Crystal record: Ba2Mn3O5 (Immm)

Ba2Mn3O5 was built from Ba2Cu3O5 (Immm) by replacing Cu by Mn.

VASP relaxed the cell in r2SCAN, with PBE PAW potentials (O, Mn_pv, Ba_sv_GW), a 520 eV cutoff, Gaussian smearing of 0.1 eV. A copy was also relaxed with PBEsol (VASP) and the machine-learned potential SevenNet-0.

Computing times, on virtual CPUs of a shared Intel Xeon server
Method | k-points | One run
r2SCAN (VASP) | 8×8×8 | not given
PBEsol (VASP) | 8×8×8 | not given
SevenNet-0 | n/a | under 1 s on 1 CPU
PBEsol+DMFT (w2dynamics) | 10×10×10 | 24 min on 8 CPUs
One run is the wall time to compute the 10-atom cell from scratch, at fixed geometry with those k-points, plus any analysis of its bands, orbitals and charges, which differs between methods. DMFT's k-points and times are for primitive cells, which can have fewer atoms, and one run covers its bands and all the iterations of its loop.

r2SCAN often misses the gap of magnetic compounds like this one. The formation energy's elemental references include antiferromagnetic fcc Mn. The density of states is a broadened average over interpolated bands, and can be 20% or more from the value at the Fermi level itself. The spins were started parallel, and another order may lie lower.

data_Ba2Mn3O5
_symmetry_space_group_name_H-M 'Immm'
_symmetry_Int_Tables_number 71
_cell_length_a 3.76
_cell_length_b 4.144
_cell_length_c 18.881
_cell_angle_alpha 90
_cell_angle_beta 90
_cell_angle_gamma 90
loop_
_atom_site_label
_atom_site_fract_x
_atom_site_fract_y
_atom_site_fract_z
O1 0 0.5 0
O2 0 0 0.1047
O3 0 0.5 0.2293
Mn1 0 0 0
Mn2 0 0 0.2137
Ba1 0 0 0.3956

Property | Method and value
Formation energy (eV/atom) | r2SCAN gives −2.330, PBEsol gives −1.928
Spin moment per atom (μB) | r2SCAN gives 1.35, PBEsol gives 1.31
Volume per atom (Å³) | r2SCAN gives 14.71, PBEsol gives 14.17, SevenNet-0 gives 15.66
Bulk modulus (GPa) | SevenNet-0 gives 79
Density of states at E_F (states/eV per atom) | r2SCAN gives 0.14, PBEsol gives 0.24

It has no band gap in r2SCAN, and the states at the Fermi level are mainly Mn d. Dynamical mean-field theory (PBEsol+DMFT in w2dynamics; U = 6.8 eV and J = 0.76 eV on Mn d; a static U of 8 eV on O p) describes the paramagnet at 600 K. Such results depend on U and J, and a gap is typically 0.6 eV off. The paramagnet is an insulator, whose states are 56% Mn d just below the gap and 16% just above. It has a gap of about 0.9 eV and unscreened d moments of up to 4.8 μB.

At 0 K, SevenNet-0 finds no imaginary vibration in a supercell of 40 atoms.